Relaxed structures: KSrCO3F

Biaxial strain was applied to KSrCO3F in the (0001) plane. Positive strain is tensile. The atoms and the rest of the lattice relaxed, so that the only stress is the imposed one.

KSrCO3F (P-6m2), relaxed in WC (ABINIT):
{"group": "P-6m2", "cell": {"a": 5.236, "c": 4.688}, "sites": [["C", "1b", 0, 0, 0.5], ["F", "1c", "1/3", "2/3", 0], ["K", "1e", "2/3", "1/3", 0], ["O", "3k", 0.2854, 0.1427, 0.5], ["Sr", "1d", "1/3", "2/3", 0.5]]}

KSrCO3F (P-6m2), -1% biaxial strain in the (0001) plane, relaxed in PBEsol (VASP):
{"group": "P-6m2", "cell": {"a": 5.185, "c": 4.712}, "sites": [["C", "1b", 0, 0, 0.5], ["F", "1c", "1/3", "2/3", 0], ["K", "1e", "2/3", "1/3", 0], ["O", "3k", 0.2888, 0.1444, 0.5], ["Sr", "1d", "1/3", "2/3", 0.5]]}

KSrCO3F (P-6m2), -1% biaxial strain in the (0001) plane, relaxed in WC (ABINIT):
{"group": "P-6m2", "cell": {"a": 5.183, "c": 4.705}, "sites": [["C", "1b", 0, 0, 0.5], ["F", "1c", "1/3", "2/3", 0], ["K", "1e", "2/3", "1/3", 0], ["O", "3k", 0.288, 0.144, 0.5], ["Sr", "1d", "1/3", "2/3", 0.5]]}

KSrCO3F (P-6m2), -2% biaxial strain in the (0001) plane, relaxed in PBEsol (VASP):
{"group": "P-6m2", "cell": {"a": 5.133, "c": 4.73}, "sites": [["C", "1b", 0, 0, 0.5], ["F", "1c", "1/3", "2/3", 0], ["K", "1e", "2/3", "1/3", 0], ["O", "3k", 0.2915, 0.1457, 0.5], ["Sr", "1d", "1/3", "2/3", 0.5]]}

KSrCO3F (P-6m2), -2% biaxial strain in the (0001) plane, relaxed in WC (ABINIT):
{"group": "P-6m2", "cell": {"a": 5.131, "c": 4.723}, "sites": [["C", "1b", 0, 0, 0.5], ["F", "1c", "1/3", "2/3", 0], ["K", "1e", "2/3", "1/3", 0], ["O", "3k", 0.2907, 0.1453, 0.5], ["Sr", "1d", "1/3", "2/3", 0.5]]}

KSrCO3F (P-6m2), -3% biaxial strain in the (0001) plane, relaxed in PBEsol (VASP):
{"group": "P-6m2", "cell": {"a": 5.081, "c": 4.75}, "sites": [["C", "1b", 0, 0, 0.5], ["F", "1c", "1/3", "2/3", 0], ["K", "1e", "2/3", "1/3", 0], ["O", "3k", 0.2942, 0.1471, 0.5], ["Sr", "1d", "1/3", "2/3", 0.5]]}

KSrCO3F (P-6m2), -3% biaxial strain in the (0001) plane, relaxed in WC (ABINIT):
{"group": "P-6m2", "cell": {"a": 5.079, "c": 4.742}, "sites": [["C", "1b", 0, 0, 0.5], ["F", "1c", "1/3", "2/3", 0], ["K", "1e", "2/3", "1/3", 0], ["O", "3k", 0.2934, 0.1467, 0.5], ["Sr", "1d", "1/3", "2/3", 0.5]]}

KSrCO3F (P-6m2), -3% biaxial strain in the (0001) plane, other dimensions held, relaxed in PBEsol (VASP):
{"group": "P-6m2", "cell": {"a": 5.081, "c": 4.695}, "sites": [["C", "1b", 0, 0, 0.5], ["F", "1c", "1/3", "2/3", 0], ["K", "1e", "2/3", "1/3", 0], ["O", "3k", 0.2941, 0.1471, 0.5], ["Sr", "1d", "1/3", "2/3", 0.5]]}

KSrCO3F (P-6m2), -3% biaxial strain in the (0001) plane, other dimensions held, relaxed in WC (ABINIT):
{"group": "P-6m2", "cell": {"a": 5.079, "c": 4.688}, "sites": [["C", "1b", 0, 0, 0.5], ["F", "1c", "1/3", "2/3", 0], ["K", "1e", "2/3", "1/3", 0], ["O", "3k", 0.2933, 0.1467, 0.5], ["Sr", "1d", "1/3", "2/3", 0.5]]}
